Relaxed structures: HfZr12Zn3

One point defect at a time was put into HfZr12Zn3: Hf-on-Zr antisite (site 1 of 5); Zr vacancy (site 2 of 5). The perfect cell has 32 atoms. Its lattice was held, and the atoms relaxed.

HfZr12Zn3 (P4/mmm), relaxed in r2SCAN:
{"group": "P4/mmm", "cell": {"a": 4.394, "c": 17.56}, "sites": [["Hf", "1a", 0, 0, 0], ["Zn", "1b", 0, 0, 0.5], ["Zn", "2g", 0, 0, 0.2566], ["Zr", "1c", 0.5, 0.5, 0], ["Zr", "1d", 0.5, 0.5, 0.5], ["Zr", "2h", 0.5, 0.5, 0.2576], ["Zr", "4i", 0, 0.5, 0.1306], ["Zr", "4i", 0, 0.5, 0.3778]]}

HfZr12Zn3 (P4/mmm), relaxed in PBEsol:
{"group": "P4/mmm", "cell": {"a": 4.337, "c": 17.325}, "sites": [["Hf", "1a", 0, 0, 0], ["Zn", "1b", 0, 0, 0.5], ["Zn", "2g", 0, 0, 0.2562], ["Zr", "1c", 0.5, 0.5, 0], ["Zr", "1d", 0.5, 0.5, 0.5], ["Zr", "2h", 0.5, 0.5, 0.2568], ["Zr", "4i", 0, 0.5, 0.1308], ["Zr", "4i", 0, 0.5, 0.3776]]}

HfZr12Zn3 (P4/mmm), relaxed in r2SCAN+rVV10:
{"group": "P4/mmm", "cell": {"a": 4.378, "c": 17.494}, "sites": [["Hf", "1a", 0, 0, 0], ["Zn", "1b", 0, 0, 0.5], ["Zn", "2g", 0, 0, 0.2565], ["Zr", "1c", 0.5, 0.5, 0], ["Zr", "1d", 0.5, 0.5, 0.5], ["Zr", "2h", 0.5, 0.5, 0.2576], ["Zr", "4i", 0, 0.5, 0.1307], ["Zr", "4i", 0, 0.5, 0.3778]]}

A neutral Hf-on-Zr antisite (site 1 of 5) in HfZr12Zn3 (P4/mmm), 32-atom cell, relaxed in r2SCAN:
{"group": "I4/mmm", "cell": {"a": 6.214, "c": 35.12}, "sites": [["Hf", "2a", 0, 0, 0], ["Hf", "4c", 0, 0.5, 0], ["Zn", "4d", 0, 0.5, 0.25], ["Zn", "8g", 0, 0.5, 0.1282], ["Zr", "2b", 0, 0, 0.5], ["Zr", "4e", 0, 0, 0.1292], ["Zr", "4e", 0, 0, 0.2493], ["Zr", "4e", 0, 0, 0.3718], ["Zr", "16m", 0.2486, 0.2486, 0.0649], ["Zr", "16m", 0.2487, 0.2487, 0.3112]]}

A neutral Hf-on-Zr antisite (site 1 of 5) in HfZr12Zn3 (P4/mmm), 32-atom cell, relaxed in PBEsol:
{"group": "I4/mmm", "cell": {"a": 6.134, "c": 34.651}, "sites": [["Hf", "2a", 0, 0, 0], ["Hf", "4c", 0, 0.5, 0], ["Zn", "4d", 0, 0.5, 0.25], ["Zn", "8g", 0, 0.5, 0.128], ["Zr", "2b", 0, 0, 0.5], ["Zr", "4e", 0, 0, 0.1286], ["Zr", "4e", 0, 0, 0.2497], ["Zr", "4e", 0, 0, 0.372], ["Zr", "16m", 0.2489, 0.2489, 0.065], ["Zr", "16m", 0.2493, 0.2493, 0.3112]]}

A neutral Hf-on-Zr antisite (site 1 of 5) in HfZr12Zn3 (P4/mmm), 32-atom cell, relaxed in r2SCAN+rVV10:
{"group": "I4/mmm", "cell": {"a": 6.192, "c": 34.988}, "sites": [["Hf", "2a", 0, 0, 0], ["Hf", "4c", 0, 0.5, 0], ["Zn", "4d", 0, 0.5, 0.25], ["Zn", "8g", 0, 0.5, 0.1281], ["Zr", "2b", 0, 0, 0.5], ["Zr", "4e", 0, 0, 0.1292], ["Zr", "4e", 0, 0, 0.2493], ["Zr", "4e", 0, 0, 0.3718], ["Zr", "16m", 0.2486, 0.2486, 0.065], ["Zr", "16m", 0.2487, 0.2487, 0.3112]]}

A neutral Zr vacancy (site 2 of 5) in HfZr12Zn3 (P4/mmm), 32-atom cell, relaxed in r2SCAN:
{"group": "I4/mmm", "cell": {"a": 6.214, "c": 35.12}, "sites": [["Hf", "4d", 0, 0.5, 0.25], ["Zn", "4c", 0, 0.5, 0], ["Zn", "8g", 0, 0.5, 0.1184], ["Zr", "2a", 0, 0, 0], ["Zr", "4e", 0, 0, 0.1166], ["Zr", "4e", 0, 0, 0.2515], ["Zr", "4e", 0, 0, 0.3806], ["Zr", "16m", 0.2458, 0.2458, 0.4425], ["Zr", "16m", 0.2482, 0.2482, 0.1837]]}

A neutral Zr vacancy (site 2 of 5) in HfZr12Zn3 (P4/mmm), 32-atom cell, relaxed in PBEsol:
{"group": "I4/mmm", "cell": {"a": 6.134, "c": 34.651}, "sites": [["Hf", "4d", 0, 0.5, 0.25], ["Zn", "4c", 0, 0.5, 0], ["Zn", "8g", 0, 0.5, 0.1187], ["Zr", "2a", 0, 0, 0], ["Zr", "4e", 0, 0, 0.1172], ["Zr", "4e", 0, 0, 0.2513], ["Zr", "4e", 0, 0, 0.3804], ["Zr", "16m", 0.2454, 0.2454, 0.4426], ["Zr", "16m", 0.2481, 0.2481, 0.1834]]}

A neutral Zr vacancy (site 2 of 5) in HfZr12Zn3 (P4/mmm), 32-atom cell, relaxed in r2SCAN+rVV10:
{"group": "I4/mmm", "cell": {"a": 6.192, "c": 34.988}, "sites": [["Hf", "4d", 0, 0.5, 0.25], ["Zn", "4c", 0, 0.5, 0], ["Zn", "8g", 0, 0.5, 0.1184], ["Zr", "2a", 0, 0, 0], ["Zr", "4e", 0, 0, 0.1165], ["Zr", "4e", 0, 0, 0.2515], ["Zr", "4e", 0, 0, 0.3806], ["Zr", "16m", 0.2454, 0.2454, 0.4427], ["Zr", "16m", 0.248, 0.248, 0.1835]]}
